Relaxed structures: Na2AgCl3

In Na2AgCl3, one Ag atom in 5 was replaced by Zn or Pb. All runs used one cell of 30 atoms, in which the atoms and the lattice relaxed.

Na2AgCl3 (C2/m), relaxed in r2SCAN (VASP):
{"group": "C2/m", "cell": {"a": 6.822, "b": 11.773, "c": 3.957, "beta": 125.37}, "sites": [["Ag", "2a", 0, 0, 0], ["Cl", "2d", 0, 0.5, 0.5], ["Cl", "4h", 0, 0.1666, 0.5], ["Na", "4g", 0, 0.3348, 0]]}

Zn substituting for Ag in Na2AgCl3 (C2/m), 1 in 5, spin-polarized, relaxed in r2SCAN (VASP):
{"group": "C2/m", "cell": {"a": 13.109, "b": 11.818, "c": 9.681, "beta": 119.84}, "sites": [["Ag", "4i", 0.1004, 0.5, 0.3997], ["Ag", "4i", 0.1996, 0, 0.8001], ["Cl", "2c", 0, 0, 0.5], ["Cl", "4h", 0, 0.3341, 0.5], ["Cl", "4i", 0.0999, 0.5, 0.9002], ["Cl", "4i", 0.2004, 0, 0.302], ["Cl", "8j", 0.1006, 0.1683, 0.8983], ["Cl", "8j", 0.2, 0.3331, 0.2992], ["Na", "4g", 0, 0.3347, 0], ["Na", "8j", 0.1003, 0.1665, 0.402], ["Na", "8j", 0.2002, 0.3358, 0.8004], ["Zn", "2a", 0, 0, 0]]}

Zn substituting for Ag in Na2AgCl3 (C2/m), 1 in 5, spin-polarized, relaxed in PBEsol (VASP) (doubtful: it relaxed to a cell whose proportions differ from the given one's by over 8%):
{"group": "C2/m", "cell": {"a": 13.095, "b": 11.706, "c": 9.651, "beta": 120.03}, "sites": [["Ag", "4i", 0.101, 0.5, 0.4009], ["Ag", "4i", 0.1998, 0, 0.8004], ["Cl", "2c", 0, 0, 0.5], ["Cl", "4h", 0, 0.3383, 0.5], ["Cl", "4i", 0.1002, 0.5, 0.8998], ["Cl", "4i", 0.199, 0, 0.2999], ["Cl", "8j", 0.1008, 0.1643, 0.8986], ["Cl", "8j", 0.1999, 0.3377, 0.2997], ["Na", "4g", 0, 0.3353, 0], ["Na", "8j", 0.0999, 0.1666, 0.4011], ["Na", "8j", 0.2002, 0.3348, 0.7996], ["Zn", "2a", 0, 0, 0]]}

Pb substituting for Ag in Na2AgCl3 (C2/m), 1 in 5, relaxed in r2SCAN (VASP):
{"group": "C2/m", "cell": {"a": 13.168, "b": 12.0, "c": 9.776, "beta": 118.92}, "sites": [["Ag", "4i", 0.0781, 0.5, 0.3785], ["Ag", "4i", 0.2045, 0, 0.7858], ["Cl", "2c", 0, 0, 0.5], ["Cl", "4h", 0, 0.3226, 0.5], ["Cl", "4i", 0.1031, 0.5, 0.9031], ["Cl", "4i", 0.2334, 0, 0.3552], ["Cl", "8j", 0.1036, 0.1705, 0.8934], ["Cl", "8j", 0.1966, 0.3268, 0.2889], ["Na", "4g", 0, 0.3339, 0], ["Na", "8j", 0.1046, 0.1645, 0.4072], ["Na", "8j", 0.1993, 0.339, 0.793], ["Pb", "2a", 0, 0, 0]]}

Pb substituting for Ag in Na2AgCl3 (C2/m), 1 in 5, relaxed in PBEsol (VASP) (doubtful: it relaxed to a cell whose proportions differ from the given one's by over 8%):
{"group": "C2/m", "cell": {"a": 13.2, "b": 12.01, "c": 9.728, "beta": 120.08}, "sites": [["Ag", "4i", 0.0922, 0.5, 0.387], ["Ag", "4i", 0.2077, 0, 0.7858], ["Cl", "2c", 0, 0, 0.5], ["Cl", "4h", 0, 0.3346, 0.5], ["Cl", "4i", 0.1055, 0.5, 0.9047], ["Cl", "4i", 0.2108, 0, 0.3216], ["Cl", "8j", 0.101, 0.1697, 0.8982], ["Cl", "8j", 0.1978, 0.3286, 0.2949], ["Na", "4g", 0, 0.3404, 0], ["Na", "8j", 0.1023, 0.1683, 0.4096], ["Na", "8j", 0.1968, 0.3362, 0.7946], ["Pb", "2a", 0, 0, 0]]}
